YAgAu2 (I4/mmm)

This crystal was modelled from YPtAu2 (I4/mmm) by replacing Pt by Ag.

Method
We optimised the atoms and lattice with plane-wave r2SCAN in our DFT code, keeping the symmetry. For comparison we relaxed it with the hybrid HSE06 (our DFT code).

Computing times, on virtual CPUs of a shared AMD EPYC server
Method | k-points | One run
r2SCAN (our DFT code) | 12×12×12 | 71 s on 1 CPU
r2SCAN (VASP) | 12×12×12 | not given
r2SCAN+SOC (our DFT code) | 12×12×12 | 84 s on 2 CPUs
HSE06 (our DFT code) | 10×10×10 | 50 s on 8 CPUs
One run is the wall time to compute the 4-atom cell from scratch, at fixed geometry with those k-points, plus any analysis of its bands, orbitals and charges, which differs between methods.

The cell's proportions changed by 53% as it relaxed. To within 0.02 Å, the relaxed crystal has the higher symmetry Fm-3m. A machine-learned potential finds that this structure, once disturbed, distorts and gains at least 8 meV per atom. In a test of crystals so near a higher symmetry, about one in twenty had stopped over 1 meV per atom short of its minimum. The plasma energy is the unscreened one, from the bands' slopes on the Fermi surface, which was sampled on a fine grid of its own, and not on the k-mesh. It is not the plasmon's energy, which is shifted by transitions between bands. Among metals that have been measured, Drude fits to optical data mostly come within 10% of such values for simple and noble metals. They are up to about 40% lower for transition metals and their compounds, and lower still for strongly correlated ones. The mean over directions is a root mean square. Spin-orbit coupling can matter with Au: in tests on metals with 5d elements, it lowered the plasma energy by 5% typically and 17% at most. The product ρλ of resistivity and mean free path follows from the Fermi surface alone, which was sampled on a fine grid of its own, and not on the k-mesh. It assumes one mean free path λ for all electrons, and gives neither ρ nor λ by itself. The smaller it is, the less resistivity a thin film's or wire's surfaces add. As a guide to real films it is rough: among metals that have been measured, fits to resistivity against thickness match it for some, and are larger for most, at times tenfold. The mean over directions is a harmonic one. Spin-orbit coupling can matter with Au: in tests on W and Pt, it raised ρλ by 10 to 25%. HSE06 tends to make a metal's bands too wide and its moments too large, so a GGA is often nearer to measurement.

Properties
Method | Formation energy (eV/atom) | Volume per atom (Å³) | Drude plasma energy (mean over directions), in eV | Resistivity times mean free path, ρλ (mean over directions), in 10⁻¹⁶ Ω m²
r2SCAN | −0.646 | 20.22 | 6.39 | 10.2
HSE06 | −0.608 | 20.40 | n/a | n/a

It has no band gap in r2SCAN. It has none in HSE06 either.

Stability
At 0 K, PBEsol in our DFT code finds no imaginary vibration at the zone centre, though the machine-learned potential MACE-MPA-0 finds a vibration that is very soft or unstable.

Structure
The crystal is tetragonal (I4/mmm). Its primitive cell in POSCAR format:
YAgAu2
1.0
-2.4275 2.4275 3.4313
2.4275 -2.4275 3.4313
2.4275 2.4275 -3.4313
Y Ag Au
1 1 2
Direct
0 0 0
0.5 0.5 0
0.75 0.25 0.5
0.25 0.75 0.5